Relaxed structures: BaSrCa2Pt

In BaSrCa2Pt, every Sr atom was replaced by Y or La. Each began in the structure of BaSrCa2Pt, and the atoms and the lattice relaxed within its symmetry.

BaSrCa2Pt (P4/mmm), relaxed in r2SCAN-L (VASP):
{"group": "P4/mmm", "cell": {"a": 5.778, "c": 6.032}, "sites": [["Ba", "1a", 0, 0, 0], ["Ca", "2e", 0, 0.5, 0.5], ["Pt", "1d", 0.5, 0.5, 0.5], ["Sr", "1c", 0.5, 0.5, 0]]}

BaYCa2Pt (P4/mmm), relaxed in r2SCAN (our DFT code):
{"group": "P4/mmm", "cell": {"a": 5.82, "c": 5.469}, "sites": [["Ba", "1a", 0, 0, 0], ["Ca", "2e", 0, 0.5, 0.5], ["Pt", "1d", 0.5, 0.5, 0.5], ["Y", "1c", 0.5, 0.5, 0]]}

BaYCa2Pt (P4/mmm), relaxed in r2SCAN-L (VASP):
{"group": "P4/mmm", "cell": {"a": 5.793, "c": 5.497}, "sites": [["Ba", "1a", 0, 0, 0], ["Ca", "2e", 0, 0.5, 0.5], ["Pt", "1d", 0.5, 0.5, 0.5], ["Y", "1c", 0.5, 0.5, 0]]}

BaLaCa2Pt (P4/mmm), relaxed in r2SCAN (our DFT code):
{"group": "P4/mmm", "cell": {"a": 5.883, "c": 5.632}, "sites": [["Ba", "1a", 0, 0, 0], ["Ca", "2e", 0, 0.5, 0.5], ["La", "1c", 0.5, 0.5, 0], ["Pt", "1d", 0.5, 0.5, 0.5]]}

BaLaCa2Pt (P4/mmm), held on the lattice of BaSrCa2Pt, relaxed in PBEsol (our DFT code):
{"group": "P4/mmm", "cell": {"a": 5.707, "c": 5.936}, "sites": [["Ba", "1a", 0, 0, 0], ["Ca", "2e", 0, 0.5, 0.5], ["La", "1c", 0.5, 0.5, 0], ["Pt", "1d", 0.5, 0.5, 0.5]]}

BaLaCa2Pt (P4/mmm), held on the lattice of BaSrCa2Pt, relaxed in r2SCAN (our DFT code):
{"group": "P4/mmm", "cell": {"a": 5.783, "c": 6.033}, "sites": [["Ba", "1a", 0, 0, 0], ["Ca", "2e", 0, 0.5, 0.5], ["La", "1c", 0.5, 0.5, 0], ["Pt", "1d", 0.5, 0.5, 0.5]]}

BaLaCa2Pt (P4/mmm), held on the lattice of BaSrCa2Pt, relaxed in r2SCAN-L (VASP):
{"group": "P4/mmm", "cell": {"a": 5.777, "c": 6.033}, "sites": [["Ba", "1a", 0, 0, 0], ["Ca", "2e", 0, 0.5, 0.5], ["La", "1c", 0.5, 0.5, 0], ["Pt", "1d", 0.5, 0.5, 0.5]]}
